Relaxed structures: YSO

The S and O atoms of YSO were arranged in different patterns on the sites that they share. All patterns used one cell of 12 atoms with 8 of these sites, and the atoms and the lattice relaxed.

YSO (Cm), Cm order with 82% unlike pairs, relaxed in PBEsol (VASP):
{"group": "Cm", "cell": {"a": 8.641, "b": 3.983, "c": 6.226, "beta": 91.21}, "sites": [["O", "2a", 0.0966, 0.5, 0.5723], ["O", "2a", 0.184, 0, 0.13], ["S", "2a", 0.3719, 0.5, 0.8558], ["S", "2a", 0.4334, 0, 0.4106], ["Y", "2a", 0.1744, 0, 0.7793], ["Y", "2a", 0.2399, 0.5, 0.252]]}

YSO (Cm), Cm order with 82% unlike pairs, relaxed in BLYP (our DFT code):
{"group": "Cm", "cell": {"a": 8.916, "b": 4.027, "c": 6.536, "beta": 91.97}, "sites": [["O", "2a", 0.1017, 0.5, 0.5673], ["O", "2a", 0.1833, 0, 0.1269], ["S", "2a", 0.3671, 0.5, 0.8604], ["S", "2a", 0.44, 0, 0.4047], ["Y", "2a", 0.1689, 0, 0.7887], ["Y", "2a", 0.2391, 0.5, 0.2521]]}

YSO (P1), Cm order with 64% unlike pairs, relaxed in PBEsol (VASP):
12
Lattice="4.1919 2.2545 0.0232 -4.1917 6.7626 -0.0234 -0.5784 4.5085 5.5998" pbc="T T T"
S -1.39 4.508 1.072
S -1.39 9.017 1.072
Y 1.315 4.509 1.219
Y -2.877 6.763 1.195
S 0.382 6.763 2.49
S -3.81 9.017 2.467
O 3.041 4.509 3.278
O -1.151 6.763 3.254
Y 2.774 6.763 4.023
Y -1.418 9.017 4
O 0.526 4.508 4.764
O 0.527 9.017 4.763

YSO (C2/m), Cm order with 54% unlike pairs, relaxed in PBEsol (VASP):
{"group": "C2/m", "cell": {"a": 8.838, "b": 4.122, "c": 5.666, "beta": 90.96}, "sites": [["O", "4i", 0.0728, 0.5, 0.0692], ["S", "4i", 0.1478, 0, 0.6988], ["Y", "4i", 0.1522, 0, 0.2175]]}

YSO (C2/m), Cm order with 54% unlike pairs, relaxed in BLYP (our DFT code):
{"group": "C2/m", "cell": {"a": 9.651, "b": 4.072, "c": 5.843, "beta": 94.54}, "sites": [["O", "4i", 0.0652, 0.5, 0.5804], ["S", "4i", 0.1539, 0, 0.2037], ["Y", "4i", 0.1392, 0, 0.7317]]}

YSO (P1), relaxed in BLYP (our DFT code):
12
Lattice="3.2389 2.1295 0.0804 -3.6491 7.1512 0.4314 -0.9653 5.0519 7.7589" pbc="T T T"
O -1.422 5.013 1.251
O -1.438 8.758 1.336
Y -2.562 6.906 1.946
Y 0.737 5.241 2.111
S 0.212 2.488 2.801
O -0.311 6.904 3.157
S 2.167 4.933 4.58
S -1.2 7.115 4.674
Y 1.153 6.958 6.539
Y -2.382 10.079 6.768
S 0.257 9.603 7.201
O -3.464 11.998 7.259
